Crystal record: InLiO (P4/mmm)

InLiO was modelled from InCuO (Cmme; itself made from Cu2O by substitution) by replacing Cu by Li.

Method
The geometry is from PBE (VASP, 520 eV cutoff) under symmetry constraints. Values from the machine-learned potential SevenNet-l3i5 follow a separate relaxation.

Computing times, on virtual CPUs of a shared server
Method | k-points | One run
PBE (VASP) | 8×8×9 | 2.6 min on 1 CPU
SevenNet-l3i5 | n/a | under 1 s on 1 CPU
One run is the wall time to compute the 6-atom cell from scratch, at fixed geometry with those k-points, plus any analysis of its bands, orbitals and charges, which differs between methods.

An atom moved by 0.8 Å as the cell relaxed, so its bonds may not be those that it was built with. The cell's proportions changed by 60% as it relaxed. The density of states is a broadened average over interpolated bands, and can be 20% or more from the value at the Fermi level itself.

Properties
Property | Method and value
Formation energy (eV/atom) | PBE gives −1.123, SevenNet-l3i5 gives −1.129
Volume per atom (Å³) | PBE gives 13.84, SevenNet-l3i5 gives 13.46
Bulk modulus (GPa) | SevenNet-l3i5 gives 85
Density of states within 0.4 eV of E_F (states/eV per atom) | PBE gives 0.17

It has no band gap in PBE, and the states at the Fermi level are mainly O p and In p.

Stability
At 0 K, SevenNet-l3i5 finds no imaginary vibration in a supercell of 48 atoms.

Structure
Tetragonal, P4/mmm (No. 123), with a = 3.029 Å, c = 4.525 Å
O 1b (0, 0, 1/2)
Li 1d (1/2, 1/2, 1/2)
In 1a (0, 0, 0)